Computed properties of InAl3P3Sb (Pmm2)

InAl3P3Sb was built from InAl3P3As (Pmm2; itself made from AlP by substitution) by replacing As by Sb.

Method
We optimised the atoms and lattice with plane-wave r2SCAN in VASP, keeping the symmetry. We then ran G0W0@PBE (VASP) on the result. For comparison we relaxed it with PBEsol (Quantum ESPRESSO).

Computing times, on virtual CPUs of a shared Intel Xeon server
Method | k-points | One run
r2SCAN (VASP) | 7×7×3 | not given
r2SCAN (GPAW) | 7×7×3 | 3.2 min on 8 CPUs
PBEsol (Quantum ESPRESSO) | 7×7×3 | not given
MS2 (VASP) | 7×7×3 | not given
PBEsol0 (PySCF) | 4×4×1 | not given
G0W0@PBE (VASP) | 3×3×1 | not given
One run is the wall time to compute the 8-atom cell from scratch, at fixed geometry with those k-points, plus any analysis of its bands, orbitals and charges, which differs between methods.

The G0W0@PBE k-mesh misses a band edge, which was reached by a step of 0.64 eV along the r2SCAN bands. Spin-orbit coupling is left out of the properties listed below, though the crystal holds Sb. The formation energy's elemental references include orthorhombic P.

Structure
The crystal is orthorhombic, Pmm2 (No. 25), with a = 4.064 Å, b = 4.065 Å, c = 11.514 Å. Its sites are Al 1a (0, 0, 0.9778), 1d (1/2, 1/2, 0.7515), 1d (1/2, 1/2, 0.2628); P 1b (0, 1/2, 0.8643), 1c (1/2, 0, 0.6410), 1b (0, 1/2, 0.3743); Sb 1c (1/2, 0, 0.1204); In 1a (0, 0, 0.5079).

Properties
Method | Band gap (eV) | Formation energy (eV/atom) | Volume per atom (Å³) | Harmonic-mean electron mass (m_e)
r2SCAN | 1.19 | −0.482 | 23.77 | 0.301
G0W0@PBE | 1.50 | n/a | n/a | n/a
PBEsol | 0.84 | −0.331 | 23.55 | n/a

In r2SCAN the valence edge is mainly Sb p and P p. The hybrid PBEsol0 in the program PySCF disagrees on the band gap, giving 2.09 eV. Local-orbital rev-vdW-DF2 in the program CP2K disagrees on the harmonic-mean electron mass, giving 0.196 m_e. The tight-binding model GFN1-xTB has no result, as it failed a test of convergence.

Stability
At 0 K, local-orbital rev-vdW-DF2 in the program CP2K finds no imaginary vibration at the zone centre.